Li2Ta2SeTe3 (P3m1)

Li2Ta2SeTe3 was derived from Li2Ta2SeS3 (P3m1) by replacing S by Te.

Method
The geometry is from PBEsol (VASP, 520 eV cutoff) under symmetry constraints. Values from the hybrid HSE06 (VASP) and the machine-learned potential MACE-MPA-0 follow a separate relaxation.

Computing times, on virtual CPUs of a shared AMD EPYC server
Method | k-points | One run
PBEsol (VASP) | 8×8×2 | not given
r2SCAN (GPAW) | 8×8×2 | 2.2 min on 2 CPUs
MN15-L (VASP) | 8×8×2 | not given
DD-r2SCANH (VASP) | 4×4×1 | not given
HSE06 (VASP) | 6×6×2 | not given
MACE-MPA-0 | n/a | under 1 s on 1 CPU
One run is the wall time to compute the 8-atom cell from scratch, at fixed geometry with those k-points, plus any analysis of its bands, orbitals and charges, which differs between methods. One run of DD-r2SCANH (VASP) leaves out the run for its permittivity. Semilocal runs correct the energies, forces and stresses of HSE06 (VASP) for a coarse k-mesh, and a single run's time leaves them out.

Spin-orbit coupling is left out of the properties listed below, though the crystal holds Te. The HSE06 k-mesh is coarse, which can put its gap about 0.05 eV off.

Structure
The crystal is trigonal (P3m1). Its primitive cell in fractional coordinates:
a, b, c = 3.641, 3.641, 14.519 Å; α, β, γ = 90°, 90°, 120°
Li 0 0 0.9749
Li 0 0 0.4915
Te 0.3333 0.6667 0.629
Te 0.6667 0.3333 0.1121
Te 0.6667 0.3333 0.3607
Se 0.3333 0.6667 0.8634
Ta 0 0 0.2364
Ta 0 0 0.7538

Stability
At 0 K, PBEsol finds no imaginary vibration at the zone centre, though MACE-MPA-0 finds it unstable, with imaginary vibration in a supercell of 32 atoms (down to 46i cm⁻¹).

Properties
Property | Method and value
Band gap (eV) | PBEsol gives 0.54, HSE06 gives 0.92
Formation energy (eV/atom) | PBEsol gives −0.677, HSE06 gives −0.786, MACE-MPA-0 gives −0.599
Volume per atom (Å³) | PBEsol gives 20.84, HSE06 gives 21.09, MACE-MPA-0 gives 21.46
Bulk modulus (GPa) | PBEsol gives 60, MACE-MPA-0 gives 56
Harmonic-mean electron mass (m_e) | PBEsol gives 0.413, HSE06 gives 0.405
Harmonic-mean hole mass (m_e) | PBEsol gives 0.82, HSE06 gives 0.68

In PBEsol the gap is indirect; the valence edge is mainly Ta d; the conduction edge is mainly Ta d.